Relaxed structures: C13H6Cl2N3O2

Biaxial strain was applied to C13H6Cl2N3O2 in the (001) plane. Positive strain is tensile. The atoms and the rest of the lattice relaxed, so that the only stress is the imposed one.

C13H6Cl2N3O2 (P21/c), relaxed in HSE06+D3 (VASP):
{"group": "P2_1/c", "cell": {"a": 7.11, "b": 15.805, "c": 12.582, "beta": 116.3}, "sites": [["C", "4e", 0.0753, 0.1424, 0.9081], ["C", "4e", 0.095, 0.0815, 0.8261], ["C", "4e", 0.1283, 0.123, 0.0235], ["C", "4e", 0.1909, 0.0012, 0.879], ["C", "4e", 0.2044, 0.0394, 0.0727], ["C", "4e", 0.2397, 0.5548, 0.3073], ["C", "4e", 0.2417, 0.5185, 0.4956], ["C", "4e", 0.2557, 0.0546, 0.4472], ["C", "4e", 0.3021, 0.0805, 0.5604], ["C", "4e", 0.3457, 0.5949, 0.5475], ["C", "4e", 0.4362, 0.6737, 0.9463], ["C", "4e", 0.4589, 0.1405, 0.6145], ["C", "4e", 0.4908, 0.6466, 0.0603], ["Cl", "4e", 0.0182, 0.7392, 0.6479], ["Cl", "4e", 0.1119, 0.1955, 0.1186], ["H", "4e", 0.1398, 0.0068, 0.3988], ["H", "4e", 0.2175, 0.0549, 0.6064], ["H", "4e", 0.313, 0.7199, 0.9062], ["H", "4e", 0.3187, 0.0678, 0.3046], ["H", "4e", 0.418, 0.6694, 0.1141], ["H", "4e", 0.4986, 0.1608, 0.7041], ["N", "4e", 0.2837, 0.599, 0.2484], ["N", "4e", 0.3593, 0.0882, 0.3907], ["N", "4e", 0.4349, 0.6563, 0.5912], ["O", "4e", 0.0424, 0.098, 0.7206], ["O", "4e", 0.2418, 0.0183, 0.176]]}

C13H6Cl2N3O2 (P21/c), relaxed in rVV10 (our DFT code):
{"group": "P2_1/c", "cell": {"a": 6.961, "b": 15.689, "c": 12.572, "beta": 116.54}, "sites": [["C", "4e", 0.0779, 0.1457, 0.9101], ["C", "4e", 0.0964, 0.0847, 0.826], ["C", "4e", 0.1342, 0.1251, 0.0266], ["C", "4e", 0.1939, 0.0026, 0.8778], ["C", "4e", 0.2128, 0.0401, 0.0749], ["C", "4e", 0.2407, 0.554, 0.3045], ["C", "4e", 0.2487, 0.5183, 0.4959], ["C", "4e", 0.2568, 0.055, 0.4499], ["C", "4e", 0.3009, 0.0819, 0.5636], ["C", "4e", 0.3514, 0.5964, 0.5467], ["C", "4e", 0.4282, 0.677, 0.9399], ["C", "4e", 0.4607, 0.1433, 0.6194], ["C", "4e", 0.4795, 0.6493, 0.0543], ["Cl", "4e", 0.0219, 0.7449, 0.646], ["Cl", "4e", 0.1147, 0.1981, 0.1246], ["H", "4e", 0.1388, 0.0064, 0.4002], ["H", "4e", 0.2116, 0.0561, 0.6085], ["H", "4e", 0.3025, 0.7243, 0.8985], ["H", "4e", 0.3274, 0.0689, 0.3077], ["H", "4e", 0.4024, 0.6722, 0.1073], ["H", "4e", 0.4978, 0.1644, 0.7091], ["N", "4e", 0.2842, 0.5987, 0.2442], ["N", "4e", 0.3668, 0.0894, 0.3947], ["N", "4e", 0.4403, 0.6594, 0.5912], ["O", "4e", 0.041, 0.1025, 0.7193], ["O", "4e", 0.2504, 0.0171, 0.1788]]}

C13H6Cl2N3O2 (P21/c), relaxed in r2SCAN+D3(BJ) (our DFT code):
{"group": "P2_1/c", "cell": {"a": 6.942, "b": 15.737, "c": 12.568, "beta": 116.63}, "sites": [["C", "4e", 0.0777, 0.1443, 0.9112], ["C", "4e", 0.0979, 0.0842, 0.8277], ["C", "4e", 0.1321, 0.1236, 0.0268], ["C", "4e", 0.1946, 0.0027, 0.8795], ["C", "4e", 0.2099, 0.0392, 0.075], ["C", "4e", 0.2424, 0.5531, 0.3067], ["C", "4e", 0.2471, 0.5183, 0.4965], ["C", "4e", 0.2574, 0.0536, 0.4468], ["C", "4e", 0.3012, 0.079, 0.5602], ["C", "4e", 0.35, 0.5958, 0.547], ["C", "4e", 0.4334, 0.676, 0.943], ["C", "4e", 0.4584, 0.1406, 0.6162], ["C", "4e", 0.4847, 0.6494, 0.0571], ["Cl", "4e", 0.0196, 0.7424, 0.6444], ["Cl", "4e", 0.1128, 0.1953, 0.124], ["H", "4e", 0.1413, 0.005, 0.3968], ["H", "4e", 0.2146, 0.0516, 0.605], ["H", "4e", 0.3102, 0.7235, 0.9017], ["H", "4e", 0.3259, 0.0694, 0.3057], ["H", "4e", 0.4098, 0.6736, 0.1099], ["H", "4e", 0.4957, 0.1605, 0.7057], ["N", "4e", 0.2863, 0.5972, 0.247], ["N", "4e", 0.3646, 0.0894, 0.392], ["N", "4e", 0.4385, 0.6582, 0.5904], ["O", "4e", 0.0453, 0.102, 0.7226], ["O", "4e", 0.2469, 0.0167, 0.1778]]}

C13H6Cl2N3O2 (P21/c), relaxed in r2SCAN+rVV10 (our DFT code):
{"group": "P2_1/c", "cell": {"a": 6.89, "b": 15.689, "c": 12.557, "beta": 116.76}, "sites": [["C", "4e", 0.0776, 0.1452, 0.9122], ["C", "4e", 0.0975, 0.0853, 0.8281], ["C", "4e", 0.1327, 0.124, 0.0279], ["C", "4e", 0.1943, 0.0033, 0.8793], ["C", "4e", 0.2107, 0.0391, 0.0756], ["C", "4e", 0.242, 0.5524, 0.3061], ["C", "4e", 0.2475, 0.5182, 0.4965], ["C", "4e", 0.2569, 0.0525, 0.4474], ["C", "4e", 0.3003, 0.0779, 0.561], ["C", "4e", 0.3508, 0.5961, 0.5466], ["C", "4e", 0.4344, 0.6765, 0.9418], ["C", "4e", 0.4572, 0.1404, 0.6173], ["C", "4e", 0.4852, 0.6498, 0.0561], ["Cl", "4e", 0.0201, 0.7439, 0.6428], ["Cl", "4e", 0.1136, 0.1956, 0.1257], ["H", "4e", 0.1413, 0.0032, 0.3974], ["H", "4e", 0.2136, 0.0498, 0.6058], ["H", "4e", 0.3111, 0.7248, 0.9004], ["H", "4e", 0.3261, 0.069, 0.3064], ["H", "4e", 0.41, 0.6746, 0.1088], ["H", "4e", 0.4942, 0.1604, 0.707], ["N", "4e", 0.2858, 0.5964, 0.2458], ["N", "4e", 0.3644, 0.0891, 0.3928], ["N", "4e", 0.4399, 0.6588, 0.5899], ["O", "4e", 0.0446, 0.1037, 0.7229], ["O", "4e", 0.2481, 0.0161, 0.1784]]}

C13H6Cl2N3O2 (P21/c), -1.5% biaxial strain in the (001) plane, relaxed in HSE06+D3 (VASP):
{"group": "P2_1/c", "cell": {"a": 6.969, "b": 15.596, "c": 12.642, "beta": 115.34}, "sites": [["C", "4e", 0.0769, 0.1437, 0.9076], ["C", "4e", 0.0989, 0.081, 0.8275], ["C", "4e", 0.1288, 0.1253, 0.022], ["C", "4e", 0.195, 0, 0.8808], ["C", "4e", 0.2045, 0.0409, 0.0718], ["C", "4e", 0.244, 0.5188, 0.4964], ["C", "4e", 0.2456, 0.5578, 0.3106], ["C", "4e", 0.2515, 0.0529, 0.4455], ["C", "4e", 0.3014, 0.0769, 0.5589], ["C", "4e", 0.348, 0.5958, 0.5493], ["C", "4e", 0.4359, 0.6728, 0.9495], ["C", "4e", 0.4604, 0.1373, 0.6122], ["C", "4e", 0.4938, 0.6477, 0.0635], ["Cl", "4e", 0.0192, 0.7408, 0.6498], ["Cl", "4e", 0.1099, 0.1997, 0.1151], ["H", "4e", 0.1338, 0.0049, 0.3975], ["H", "4e", 0.2181, 0.0494, 0.6058], ["H", "4e", 0.311, 0.7195, 0.9101], ["H", "4e", 0.3124, 0.0696, 0.3023], ["H", "4e", 0.4222, 0.6721, 0.118], ["H", "4e", 0.4972, 0.6561, 0.7981], ["N", "4e", 0.2915, 0.6034, 0.253], ["N", "4e", 0.3541, 0.0888, 0.3882], ["N", "4e", 0.4376, 0.6574, 0.5948], ["O", "4e", 0.0479, 0.0967, 0.723], ["O", "4e", 0.2389, 0.0204, 0.174]]}

C13H6Cl2N3O2 (P21/c), -1.5% biaxial strain in the (001) plane, relaxed in rVV10 (our DFT code):
{"group": "P2_1/c", "cell": {"a": 6.853, "b": 15.46, "c": 12.609, "beta": 115.39}, "sites": [["C", "4e", 0.0769, 0.1483, 0.9106], ["C", "4e", 0.0985, 0.0864, 0.8276], ["C", "4e", 0.1323, 0.128, 0.0261], ["C", "4e", 0.1965, 0.0033, 0.8788], ["C", "4e", 0.2114, 0.042, 0.0741], ["C", "4e", 0.2462, 0.554, 0.3061], ["C", "4e", 0.2493, 0.5175, 0.4958], ["C", "4e", 0.2518, 0.0529, 0.4453], ["C", "4e", 0.2919, 0.0767, 0.5587], ["C", "4e", 0.3521, 0.5966, 0.5466], ["C", "4e", 0.4314, 0.6748, 0.9393], ["C", "4e", 0.4525, 0.1382, 0.6173], ["C", "4e", 0.4784, 0.6499, 0.0535], ["Cl", "4e", 0.0267, 0.7482, 0.6459], ["Cl", "4e", 0.1094, 0.2021, 0.1229], ["H", "4e", 0.1337, 0.0044, 0.3936], ["H", "4e", 0.1995, 0.0485, 0.6018], ["H", "4e", 0.3048, 0.7221, 0.8958], ["H", "4e", 0.3301, 0.0715, 0.3062], ["H", "4e", 0.3972, 0.6752, 0.1042], ["H", "4e", 0.4865, 0.1568, 0.7069], ["N", "4e", 0.2928, 0.5989, 0.246], ["N", "4e", 0.3667, 0.0901, 0.3928], ["N", "4e", 0.4415, 0.6599, 0.5921], ["O", "4e", 0.045, 0.1042, 0.722], ["O", "4e", 0.2467, 0.019, 0.177]]}

C13H6Cl2N3O2 (P21/c), -1.5% biaxial strain in the (001) plane, relaxed in r2SCAN+D3(BJ) (our DFT code):
{"group": "P2_1/c", "cell": {"a": 6.824, "b": 15.505, "c": 12.554, "beta": 114.85}, "sites": [["C", "4e", 0.0768, 0.1468, 0.911], ["C", "4e", 0.1013, 0.0858, 0.8284], ["C", "4e", 0.1291, 0.1263, 0.0256], ["C", "4e", 0.1979, 0.0033, 0.8792], ["C", "4e", 0.2078, 0.0409, 0.0733], ["C", "4e", 0.2474, 0.5177, 0.4951], ["C", "4e", 0.2497, 0.553, 0.3068], ["C", "4e", 0.2517, 0.051, 0.4375], ["C", "4e", 0.2817, 0.0715, 0.5501], ["C", "4e", 0.3501, 0.596, 0.5453], ["C", "4e", 0.4367, 0.1326, 0.6127], ["C", "4e", 0.4429, 0.6723, 0.9392], ["C", "4e", 0.4798, 0.6504, 0.0526], ["Cl", "4e", 0.0232, 0.7457, 0.6445], ["Cl", "4e", 0.1052, 0.1991, 0.1218], ["H", "4e", 0.1383, 0.0031, 0.383], ["H", "4e", 0.1868, 0.0404, 0.5894], ["H", "4e", 0.3207, 0.7197, 0.8928], ["H", "4e", 0.3404, 0.0741, 0.3045], ["H", "4e", 0.3946, 0.678, 0.0997], ["H", "4e", 0.4628, 0.1488, 0.7015], ["N", "4e", 0.2975, 0.5972, 0.247], ["N", "4e", 0.3706, 0.0909, 0.39], ["N", "4e", 0.4388, 0.6587, 0.5894], ["O", "4e", 0.0519, 0.1038, 0.7244], ["O", "4e", 0.2426, 0.0187, 0.1754]]}

C13H6Cl2N3O2 (P21/c), -1.5% biaxial strain in the (001) plane, relaxed in r2SCAN+rVV10 (our DFT code):
{"group": "P2_1/c", "cell": {"a": 6.782, "b": 15.445, "c": 12.52, "beta": 114.66}, "sites": [["C", "4e", 0.0772, 0.1471, 0.9114], ["C", "4e", 0.102, 0.0862, 0.8283], ["C", "4e", 0.1291, 0.1262, 0.0261], ["C", "4e", 0.1985, 0.0032, 0.8787], ["C", "4e", 0.2079, 0.0404, 0.0735], ["C", "4e", 0.2477, 0.5182, 0.4947], ["C", "4e", 0.2512, 0.553, 0.3058], ["C", "4e", 0.2522, 0.0507, 0.4353], ["C", "4e", 0.2757, 0.0705, 0.5473], ["C", "4e", 0.3512, 0.5968, 0.5446], ["C", "4e", 0.4299, 0.1316, 0.6126], ["C", "4e", 0.4437, 0.6719, 0.9362], ["C", "4e", 0.474, 0.6505, 0.0491], ["Cl", "4e", 0.0222, 0.7467, 0.6435], ["Cl", "4e", 0.1044, 0.199, 0.1228], ["H", "4e", 0.1398, 0.0028, 0.3789], ["H", "4e", 0.1765, 0.0389, 0.5843], ["H", "4e", 0.3218, 0.7192, 0.8877], ["H", "4e", 0.3508, 0.0748, 0.3056], ["H", "4e", 0.3838, 0.6786, 0.0939], ["H", "4e", 0.4507, 0.1472, 0.701], ["N", "4e", 0.3002, 0.597, 0.2458], ["N", "4e", 0.3768, 0.0911, 0.3909], ["N", "4e", 0.4412, 0.6597, 0.5888], ["O", "4e", 0.0533, 0.1047, 0.7242], ["O", "4e", 0.2426, 0.0179, 0.1756]]}

C13H6Cl2N3O2 (P21/c), -3% biaxial strain in the (001) plane, relaxed in HSE06+D3 (VASP):
{"group": "P2_1/c", "cell": {"a": 6.865, "b": 15.359, "c": 12.668, "beta": 114.18}, "sites": [["C", "4e", 0.0751, 0.1462, 0.9076], ["C", "4e", 0.1007, 0.0824, 0.8285], ["C", "4e", 0.1258, 0.1283, 0.0211], ["C", "4e", 0.1979, 0.0007, 0.8817], ["C", "4e", 0.2027, 0.0429, 0.0709], ["C", "4e", 0.2449, 0.5178, 0.4963], ["C", "4e", 0.247, 0.0512, 0.4415], ["C", "4e", 0.2519, 0.558, 0.3123], ["C", "4e", 0.2932, 0.0724, 0.5546], ["C", "4e", 0.3496, 0.5956, 0.5494], ["C", "4e", 0.4394, 0.6717, 0.9489], ["C", "4e", 0.4526, 0.1331, 0.6104], ["C", "4e", 0.4933, 0.6491, 0.0627], ["Cl", "4e", 0.0245, 0.744, 0.6503], ["Cl", "4e", 0.1029, 0.2039, 0.1128], ["H", "4e", 0.1295, 0.0032, 0.3917], ["H", "4e", 0.2072, 0.0424, 0.5999], ["H", "4e", 0.314, 0.7186, 0.9078], ["H", "4e", 0.3146, 0.0726, 0.301], ["H", "4e", 0.4179, 0.676, 0.1153], ["H", "4e", 0.4919, 0.1498, 0.6998], ["N", "4e", 0.3013, 0.6042, 0.2553], ["N", "4e", 0.354, 0.09, 0.3866], ["N", "4e", 0.44, 0.6574, 0.596], ["O", "4e", 0.0515, 0.0981, 0.725], ["O", "4e", 0.2349, 0.0226, 0.1722]]}

C13H6Cl2N3O2 (P21/c), -3% biaxial strain in the (001) plane, relaxed in rVV10 (our DFT code):
{"group": "P2_1/c", "cell": {"a": 6.75, "b": 15.224, "c": 12.618, "beta": 113.79}, "sites": [["C", "4e", 0.0762, 0.1502, 0.91], ["C", "4e", 0.1011, 0.0869, 0.8281], ["C", "4e", 0.1296, 0.1305, 0.0245], ["C", "4e", 0.1995, 0.0029, 0.8791], ["C", "4e", 0.2094, 0.0436, 0.0726], ["C", "4e", 0.2483, 0.0519, 0.4377], ["C", "4e", 0.2497, 0.5174, 0.495], ["C", "4e", 0.2536, 0.555, 0.3072], ["C", "4e", 0.2776, 0.0712, 0.5504], ["C", "4e", 0.3532, 0.5971, 0.546], ["C", "4e", 0.4342, 0.671, 0.9356], ["C", "4e", 0.4383, 0.1313, 0.6147], ["C", "4e", 0.4699, 0.6503, 0.0491], ["Cl", "4e", 0.0291, 0.7492, 0.1467], ["Cl", "4e", 0.1026, 0.2062, 0.1199], ["H", "4e", 0.1308, 0.0046, 0.3822], ["H", "4e", 0.1775, 0.0402, 0.5889], ["H", "4e", 0.3069, 0.7173, 0.8877], ["H", "4e", 0.3446, 0.0764, 0.3056], ["H", "4e", 0.3789, 0.6779, 0.095], ["H", "4e", 0.4635, 0.1465, 0.7036], ["N", "4e", 0.305, 0.5999, 0.2476], ["N", "4e", 0.3742, 0.092, 0.3915], ["N", "4e", 0.4441, 0.6603, 0.5929], ["O", "4e", 0.0502, 0.1045, 0.7236], ["O", "4e", 0.2425, 0.0212, 0.1748]]}

C13H6Cl2N3O2 (P21/c), -3% biaxial strain in the (001) plane, relaxed in r2SCAN+D3(BJ) (our DFT code):
{"group": "P2_1/c", "cell": {"a": 6.722, "b": 15.269, "c": 12.556, "beta": 113.47}, "sites": [["C", "4e", 0.0769, 0.1484, 0.9105], ["C", "4e", 0.1035, 0.0861, 0.8287], ["C", "4e", 0.1277, 0.1284, 0.0243], ["C", "4e", 0.2005, 0.0027, 0.8793], ["C", "4e", 0.2067, 0.0421, 0.0722], ["C", "4e", 0.2482, 0.518, 0.4945], ["C", "4e", 0.2498, 0.051, 0.4324], ["C", "4e", 0.2555, 0.5545, 0.3073], ["C", "4e", 0.2713, 0.0684, 0.544], ["C", "4e", 0.3518, 0.5969, 0.5449], ["C", "4e", 0.4274, 0.1282, 0.6108], ["C", "4e", 0.4421, 0.6695, 0.9361], ["C", "4e", 0.4699, 0.6504, 0.0486], ["Cl", "4e", 0.024, 0.7484, 0.6451], ["Cl", "4e", 0.1005, 0.2028, 0.1195], ["H", "4e", 0.136, 0.0043, 0.375], ["H", "4e", 0.1693, 0.0359, 0.5798], ["H", "4e", 0.3185, 0.7158, 0.8864], ["H", "4e", 0.3548, 0.0778, 0.3051], ["H", "4e", 0.3761, 0.6792, 0.0919], ["H", "4e", 0.4463, 0.142, 0.6989], ["N", "4e", 0.3068, 0.5987, 0.2476], ["N", "4e", 0.3786, 0.0924, 0.3898], ["N", "4e", 0.4423, 0.6597, 0.5905], ["O", "4e", 0.0556, 0.1038, 0.7254], ["O", "4e", 0.2394, 0.0203, 0.1736]]}

C13H6Cl2N3O2 (P21/c), -3% biaxial strain in the (001) plane, relaxed in r2SCAN+rVV10 (our DFT code):
{"group": "P2_1/c", "cell": {"a": 6.681, "b": 15.21, "c": 12.528, "beta": 113.49}, "sites": [["C", "4e", 0.0787, 0.1485, 0.9115], ["C", "4e", 0.105, 0.0861, 0.8292], ["C", "4e", 0.1289, 0.128, 0.0254], ["C", "4e", 0.2018, 0.0021, 0.8795], ["C", "4e", 0.2074, 0.0411, 0.0729], ["C", "4e", 0.249, 0.519, 0.4948], ["C", "4e", 0.2507, 0.0519, 0.4315], ["C", "4e", 0.2573, 0.555, 0.3071], ["C", "4e", 0.2676, 0.069, 0.5427], ["C", "4e", 0.3528, 0.5984, 0.5451], ["C", "4e", 0.4253, 0.128, 0.6119], ["C", "4e", 0.4378, 0.6687, 0.9322], ["C", "4e", 0.4608, 0.6497, 0.0442], ["Cl", "4e", 0.021, 0.7491, 0.6437], ["Cl", "4e", 0.1015, 0.2024, 0.121], ["H", "4e", 0.1361, 0.0057, 0.3723], ["H", "4e", 0.1607, 0.037, 0.5765], ["H", "4e", 0.3127, 0.7144, 0.8805], ["H", "4e", 0.3616, 0.678, 0.0855], ["H", "4e", 0.3654, 0.0782, 0.3074], ["H", "4e", 0.4404, 0.1417, 0.6997], ["N", "4e", 0.3093, 0.599, 0.247], ["N", "4e", 0.3858, 0.0926, 0.3918], ["N", "4e", 0.4436, 0.6615, 0.591], ["O", "4e", 0.0574, 0.1043, 0.7257], ["O", "4e", 0.2397, 0.019, 0.1745]]}

C13H6Cl2N3O2 (P21/c), -4.5% biaxial strain in the (001) plane, relaxed in HSE06+D3 (VASP):
{"group": "P2_1/c", "cell": {"a": 6.759, "b": 15.121, "c": 12.702, "beta": 112.76}, "sites": [["C", "4e", 0.0724, 0.1496, 0.9075], ["C", "4e", 0.1018, 0.0846, 0.8296], ["C", "4e", 0.1216, 0.1321, 0.02], ["C", "4e", 0.1999, 0.0458, 0.0696], ["C", "4e", 0.2003, 0.0021, 0.8823], ["C", "4e", 0.2428, 0.0484, 0.4367], ["C", "4e", 0.2453, 0.5161, 0.4958], ["C", "4e", 0.2582, 0.5573, 0.3136], ["C", "4e", 0.284, 0.0662, 0.5493], ["C", "4e", 0.3505, 0.5945, 0.5491], ["C", "4e", 0.4411, 0.1278, 0.6072], ["C", "4e", 0.4478, 0.6705, 0.9495], ["C", "4e", 0.4962, 0.651, 0.0628], ["Cl", "4e", 0.0309, 0.7479, 0.6506], ["Cl", "4e", 0.0936, 0.2089, 0.1104], ["H", "4e", 0.1272, 0, 0.3854], ["H", "4e", 0.1967, 0.0325, 0.5927], ["H", "4e", 0.3168, 0.0761, 0.2993], ["H", "4e", 0.3238, 0.7181, 0.9068], ["H", "4e", 0.4179, 0.6812, 0.1133], ["H", "4e", 0.4762, 0.1418, 0.6962], ["N", "4e", 0.3115, 0.6036, 0.257], ["N", "4e", 0.3528, 0.0912, 0.3844], ["N", "4e", 0.4417, 0.6564, 0.597], ["O", "4e", 0.0545, 0.1003, 0.7271], ["O", "4e", 0.2294, 0.0256, 0.17]]}

C13H6Cl2N3O2 (P21/c), -4.5% biaxial strain in the (001) plane, relaxed in rVV10 (our DFT code):
{"group": "P2_1/c", "cell": {"a": 6.646, "b": 14.989, "c": 12.635, "beta": 112.25}, "sites": [["C", "4e", 0.0789, 0.1506, 0.9088], ["C", "4e", 0.1062, 0.0851, 0.8287], ["C", "4e", 0.1291, 0.1322, 0.0224], ["C", "4e", 0.2044, 0.0004, 0.8804], ["C", "4e", 0.2083, 0.0445, 0.0716], ["C", "4e", 0.2478, 0.0542, 0.4319], ["C", "4e", 0.2512, 0.5188, 0.4955], ["C", "4e", 0.2624, 0.5589, 0.3097], ["C", "4e", 0.268, 0.0694, 0.5435], ["C", "4e", 0.3546, 0.599, 0.5477], ["C", "4e", 0.4276, 0.6669, 0.9313], ["C", "4e", 0.4317, 0.1265, 0.613], ["C", "4e", 0.4534, 0.6499, 0.0438], ["Cl", "4e", 0.0263, 0.748, 0.1492], ["Cl", "4e", 0.0982, 0.2103, 0.1157], ["H", "4e", 0.1282, 0.0095, 0.3725], ["H", "4e", 0.1583, 0.0378, 0.5776], ["H", "4e", 0.2972, 0.7105, 0.8792], ["H", "4e", 0.3513, 0.6779, 0.0849], ["H", "4e", 0.3645, 0.082, 0.3069], ["H", "4e", 0.4492, 0.1387, 0.701], ["N", "4e", 0.3183, 0.6042, 0.2508], ["N", "4e", 0.3865, 0.0948, 0.3917], ["N", "4e", 0.4461, 0.6621, 0.5965], ["O", "4e", 0.0577, 0.1016, 0.7249], ["O", "4e", 0.2379, 0.0236, 0.1732]]}

C13H6Cl2N3O2 (P21/c), -4.5% biaxial strain in the (001) plane, relaxed in r2SCAN+D3(BJ) (our DFT code):
{"group": "P2_1/c", "cell": {"a": 6.618, "b": 15.033, "c": 12.586, "beta": 112.28}, "sites": [["C", "4e", 0.0792, 0.1491, 0.9097], ["C", "4e", 0.1075, 0.0847, 0.8294], ["C", "4e", 0.1277, 0.1301, 0.0228], ["C", "4e", 0.2048, 0.0005, 0.8807], ["C", "4e", 0.2063, 0.0428, 0.0715], ["C", "4e", 0.2488, 0.0528, 0.4293], ["C", "4e", 0.2499, 0.5193, 0.4951], ["C", "4e", 0.2627, 0.558, 0.3097], ["C", "4e", 0.2657, 0.0675, 0.5402], ["C", "4e", 0.3536, 0.5989, 0.5466], ["C", "4e", 0.4257, 0.1251, 0.61], ["C", "4e", 0.4343, 0.6666, 0.9332], ["C", "4e", 0.4569, 0.6499, 0.0449], ["Cl", "4e", 0.0219, 0.7499, 0.647], ["Cl", "4e", 0.0976, 0.2067, 0.116], ["H", "4e", 0.1321, 0.008, 0.3696], ["H", "4e", 0.157, 0.0348, 0.5735], ["H", "4e", 0.3072, 0.711, 0.8811], ["H", "4e", 0.3552, 0.6786, 0.0854], ["H", "4e", 0.3678, 0.0817, 0.3066], ["H", "4e", 0.4405, 0.1369, 0.6975], ["N", "4e", 0.3174, 0.6026, 0.2506], ["N", "4e", 0.3868, 0.0943, 0.3904], ["N", "4e", 0.4447, 0.6616, 0.5943], ["O", "4e", 0.0612, 0.1016, 0.7268], ["O", "4e", 0.2359, 0.022, 0.1722]]}

C13H6Cl2N3O2 (P21/c), -4.5% biaxial strain in the (001) plane, relaxed in r2SCAN+rVV10 (our DFT code):
{"group": "P2_1/c", "cell": {"a": 6.577, "b": 14.975, "c": 12.563, "beta": 112.41}, "sites": [["C", "4e", 0.0812, 0.1489, 0.9107], ["C", "4e", 0.1088, 0.0845, 0.83], ["C", "4e", 0.1292, 0.1295, 0.0239], ["C", "4e", 0.206, 0.5003, 0.381], ["C", "4e", 0.2073, 0.0416, 0.0723], ["C", "4e", 0.2501, 0.0536, 0.4292], ["C", "4e", 0.2508, 0.5205, 0.4955], ["C", "4e", 0.2632, 0.0685, 0.5398], ["C", "4e", 0.2641, 0.5588, 0.3096], ["C", "4e", 0.3547, 0.6006, 0.5471], ["C", "4e", 0.4248, 0.1255, 0.6114], ["C", "4e", 0.4299, 0.6663, 0.9296], ["C", "4e", 0.4486, 0.6493, 0.0409], ["Cl", "4e", 0.0186, 0.7495, 0.1456], ["Cl", "4e", 0.0991, 0.206, 0.1177], ["H", "4e", 0.1324, 0.0092, 0.3681], ["H", "4e", 0.1503, 0.0364, 0.5715], ["H", "4e", 0.3014, 0.7103, 0.876], ["H", "4e", 0.3423, 0.6773, 0.0797], ["H", "4e", 0.3774, 0.0818, 0.309], ["H", "4e", 0.4365, 0.1375, 0.6986], ["N", "4e", 0.3189, 0.6034, 0.25], ["N", "4e", 0.3933, 0.0944, 0.3925], ["N", "4e", 0.4462, 0.6636, 0.5951], ["O", "4e", 0.0627, 0.1018, 0.7271], ["O", "4e", 0.2366, 0.0204, 0.1731]]}

C13H6Cl2N3O2 (P21/c), -4.5% biaxial strain in the (001) plane, other dimensions held, relaxed in HSE06+D3 (VASP):
{"group": "P2_1/c", "cell": {"a": 6.759, "b": 15.121, "c": 12.462, "beta": 114.99}, "sites": [["C", "4e", 0.0777, 0.1485, 0.9121], ["C", "4e", 0.1005, 0.0857, 0.8291], ["C", "4e", 0.1303, 0.1278, 0.0272], ["C", "4e", 0.1982, 0.0017, 0.8802], ["C", "4e", 0.2065, 0.04, 0.0745], ["C", "4e", 0.2467, 0.5198, 0.4962], ["C", "4e", 0.2468, 0.0505, 0.4443], ["C", "4e", 0.2525, 0.5561, 0.3082], ["C", "4e", 0.2847, 0.0742, 0.5577], ["C", "4e", 0.3524, 0.5996, 0.5477], ["C", "4e", 0.432, 0.6716, 0.9382], ["C", "4e", 0.448, 0.1352, 0.6174], ["C", "4e", 0.4779, 0.6466, 0.0525], ["Cl", "4e", 0.0224, 0.7488, 0.6434], ["Cl", "4e", 0.1095, 0.2023, 0.1233], ["H", "4e", 0.1278, 0.0018, 0.392], ["H", "4e", 0.1896, 0.0462, 0.6002], ["H", "4e", 0.3031, 0.7186, 0.8938], ["H", "4e", 0.3297, 0.0683, 0.3067], ["H", "4e", 0.3933, 0.6714, 0.1027], ["H", "4e", 0.481, 0.1537, 0.7072], ["N", "4e", 0.3036, 0.6016, 0.2496], ["N", "4e", 0.3653, 0.0873, 0.3931], ["N", "4e", 0.4449, 0.663, 0.5937], ["O", "4e", 0.0496, 0.1041, 0.724], ["O", "4e", 0.2399, 0.0167, 0.1769]]}

C13H6Cl2N3O2 (P21/c), -4.5% biaxial strain in the (001) plane, other dimensions held, relaxed in rVV10 (our DFT code):
{"group": "P2_1/c", "cell": {"a": 6.645, "b": 14.989, "c": 12.46, "beta": 115.49}, "sites": [["C", "4e", 0.081, 0.151, 0.9152], ["C", "4e", 0.1025, 0.0889, 0.8296], ["C", "4e", 0.1367, 0.1283, 0.0313], ["C", "4e", 0.2004, 0.0023, 0.8787], ["C", "4e", 0.2154, 0.0389, 0.077], ["C", "4e", 0.2475, 0.051, 0.4388], ["C", "4e", 0.2524, 0.5212, 0.4959], ["C", "4e", 0.2536, 0.5546, 0.3041], ["C", "4e", 0.2667, 0.0732, 0.5505], ["C", "4e", 0.3569, 0.6031, 0.5458], ["C", "4e", 0.429, 0.6719, 0.9247], ["C", "4e", 0.4304, 0.1342, 0.6198], ["C", "4e", 0.4538, 0.6478, 0.0373], ["Cl", "4e", 0.0246, 0.7457, 0.1395], ["Cl", "4e", 0.1122, 0.2027, 0.1308], ["H", "4e", 0.1293, 0.0025, 0.3799], ["H", "4e", 0.1566, 0.0438, 0.5846], ["H", "4e", 0.2994, 0.7189, 0.8728], ["H", "4e", 0.3514, 0.6731, 0.0786], ["H", "4e", 0.3629, 0.0711, 0.3126], ["H", "4e", 0.4477, 0.1518, 0.7081], ["N", "4e", 0.3054, 0.598, 0.2423], ["N", "4e", 0.3865, 0.0889, 0.3984], ["N", "4e", 0.4505, 0.6678, 0.5929], ["O", "4e", 0.0504, 0.1095, 0.7237], ["O", "4e", 0.2506, 0.0134, 0.1802]]}
